Fe5Pb (P-3m1)

Fe5Pb was modelled from Fe5Sn (P-3m1) by replacing Sn by Pb.

We optimised the atoms and lattice with plane-wave r2SCAN in our DFT code, keeping the symmetry. For comparison we relaxed it with the hybrid HSE06 (our DFT code), PBEsol (our DFT code) and the machine-learned potential PET-OMat-S.

Computing times, on virtual CPUs of a shared AMD EPYC server
Method | k-points | One run
r2SCAN (our DFT code) | 10×10×7 | 74 s on 1 CPU
PBEsol (our DFT code) | 10×10×7 | 44 s on 1 CPU
r2SCAN+SOC (VASP) | 10×10×7 | not given
MS2 (GPAW) | 10×10×7 | not given
HSE06 (our DFT code) | 8×8×6 | 53 s on 8 CPUs
PET-OMat-S | n/a | under 1 s on 1 CPU
PBEsol+DMFT (w2dynamics) | 14×14×10 | not given
One run is the wall time to compute the 6-atom cell from scratch, at fixed geometry with those k-points, plus any analysis of its bands, orbitals and charges, which differs between methods. DMFT's k-points and times are for primitive cells, which can have fewer atoms, and one run covers its bands and all the iterations of its loop.

r2SCAN tends to overstate a metal's moments. HSE06 tends to make a metal's bands too wide and its moments too large, so a GGA is often nearer to measurement. The density of states is a broadened average over interpolated bands, and can be 20% or more from the value at the Fermi level itself. Bulk Fe5Pb was computed with parallel spins. At its relaxed geometry under PBEsol, the lower of two antiparallel starts ends about 55 meV per magnetic atom higher, and no other order was tried.

Trigonal, P-3m1 (No. 164), with a = 4.208 Å, c = 5.413 Å
Fe 1a (0, 0, 0), 2d (1/3, 2/3, 0.163), 2d (2/3, 1/3, 0.277)
Pb 1b (0, 0, 1/2)

At 0 K, r2SCAN finds no imaginary vibration at the zone centre. In r2SCAN it is unstable against its elements.

Property | r2SCAN | HSE06 | PBEsol | PET-OMat-S
Formation energy (eV/atom) | 0.231 | 0.145 | 0.259 | 0.268
Spin moment per atom (μB) | 2.23 | 2.39 | 1.92 | n/a
Volume per atom (Å³) | 13.83 | 14.53 | 13.02 | 13.70
Bulk modulus (GPa) | n/a | 102 | 154 | 110
Density of states at E_F (states/eV per atom) | 0.51 | 0.27 | 0.67 | n/a
Shear modulus (GPa) | n/a | 47 | 58 | 42
Debye temperature from elasticity (K) | n/a | 307 | 336 | 288
Highest phonon at Γ (cm⁻¹) | 271 | 272 | 266 | 244

It has no band gap in r2SCAN, and the states at the Fermi level are mainly Fe d. It has none in HSE06 either. Dynamical mean-field theory (PBEsol+DMFT in w2dynamics; U = 6.6 eV and J = 0.82 eV on Fe d) describes the paramagnet at 600 K. Such results depend on U and J. The paramagnet is a bad metal, in which d electrons of Fe scatter too strongly to form quasiparticles, so it has no mass enhancement. It has unscreened d moments of up to 2.4 μB.